Crystal record: KRb2Pb2Cl8 (P-1)

KRb2Pb2Cl8 was derived from K3Pb2Cl8 (P-1) by replacing 66.7% of the K by Na in an ordered pattern, then replacing Na by Rb.

We optimised the atoms and lattice with plane-wave r2SCAN in VASP, keeping the symmetry. For comparison we relaxed it with PBEsol (Quantum ESPRESSO) and the machine-learned potential PET-MAD-S 1.6.

Computing times, on virtual CPUs of a shared Intel Xeon server
Method | k-points | One run
r2SCAN (VASP) | 5×5×5 | not given
r2SCAN (GPAW) | 5×5×5 | 24 min on 8 CPUs
PBEsol (Quantum ESPRESSO) | 5×5×5 | not given
PET-MAD-S 1.6 | n/a | under 1 s on 1 CPU
One run is the wall time to compute the 13-atom cell from scratch, at fixed geometry with those k-points, plus any analysis of its bands, orbitals and charges, which differs between methods.

The density of states is a broadened average over interpolated bands, and can be 20% or more from the value at the Fermi level itself. A review of the runs doubts the density of states, as the average over energy may be far from the value at the Fermi level itself, and can even change the other way.

Method | Formation energy (eV/atom) | Volume per atom (Å³) | Bulk modulus (GPa) | Density of states within 0.4 eV of E_F (states/eV per atom)
r2SCAN | −1.623 | 41.99 | n/a | 0.28
PBEsol | −1.454 | 40.78 | n/a | 0.31
PET-MAD-S 1.6 | −1.656 | 42.61 | 8 | n/a

It has no band gap in r2SCAN, and the states at the Fermi level are mainly Cl p and Pb s.

At 0 K, PET-MAD-S 1.6 finds it unstable, with imaginary vibration in a supercell of 26 atoms (down to 143i cm⁻¹).

{"space_group": "P-1 (No. 2)", "abc_angstrom": [8.635, 9.055, 9.323], "angles": [91.92, 117.37, 117.45], "sites": [["Cl", "2i", 0.9974, 0.2877, 0.1968], ["Cl", "2i", 0.4301, 0.699, 0.1969], ["Cl", "2i", 0.0425, 0.3004, 0.8115], ["Cl", "2i", 0.4672, 0.2696, 0.1977], ["K", "1a", 0, 0, 0], ["Rb", "1d", 0.5, 0, 0], ["Rb", "1h", 0.5, 0.5, 0.5], ["Pb", "1c", 0, 0.5, 0], ["Pb", "1e", 0.5, 0.5, 0]]}